Crystal record: Cu2GaBSe2S2 (Ama2)

Cu2GaBSe2S2 was built from Ag2GaBSe4 (I-4) by rearranging the Ga and Ag atoms into a pattern of space group Ama2, then replacing Ag by Cu, then replacing 50% of the Se by S in an ordered pattern.

VASP relaxed the cell in r2SCAN, with PBE PAW potentials (B, S, Cu, Ga_d, Se), a 520 eV cutoff, Gaussian smearing of 0.1 eV. That geometry also served for the hybrid HSE06 (VASP). A copy was also relaxed with PBEsol (VASP).

Computing times, on virtual CPUs of a shared Intel Xeon server
Method | k-points | One run
r2SCAN (VASP) | 6×6×5 | not given
r2SCAN (GPAW) | 6×6×5 | 7.3 min on 8 CPUs
PBEsol (VASP) | 6×6×5 | not given
HSE06 (VASP) | 3×3×3 | not given
HSEsol (VASP) | 3×3×3 | not given
One run is the wall time to compute the 16-atom cell from scratch, at fixed geometry with those k-points, plus any analysis of its bands, orbitals and charges, which differs between methods.

The formation energy's elemental references include the S8 molecule.

The crystal is orthorhombic (Ama2). Its primitive cell in extended XYZ format, in Å:
16
Lattice="-2.6384 2.6384 5.0986 2.6384 -2.6384 5.0986 5.3074 5.3074 0" pbc="T T T"
B 2.563 0.091 7.696
B 2.744 5.217 7.696
Ga 0 0 5.172
Ga 2.654 2.654 5.172
Cu 2.654 2.654 9.951
Cu 0 0 9.951
Cu 2.703 -0.049 2.667
Cu 2.605 5.356 2.667
Se 1.521 -1.271 6.49
Se 1.383 4.175 6.49
Se 3.925 1.132 6.49
Se 3.786 6.578 6.49
S 1.519 1.135 8.796
S 4.117 3.844 3.725
S 1.19 1.463 3.725
S 3.789 4.172 8.796

Method | Band gap (eV) | Formation energy (eV/atom) | Volume per atom (Å³)
r2SCAN | 0.00 | −0.424 | 17.85
HSE06 | 0.56 | n/a | n/a
PBEsol | 0.00 | −0.348 | 17.51

It has no band gap in r2SCAN.

At 0 K, the machine-learned potential PET-MAD-S 1.6 finds no imaginary vibration in a supercell of 64 atoms. Its r2SCAN energy of mixing from Cu2GaBSe4 and Cu2GaBS4 in the Ama2 structure is +8 meV/atom.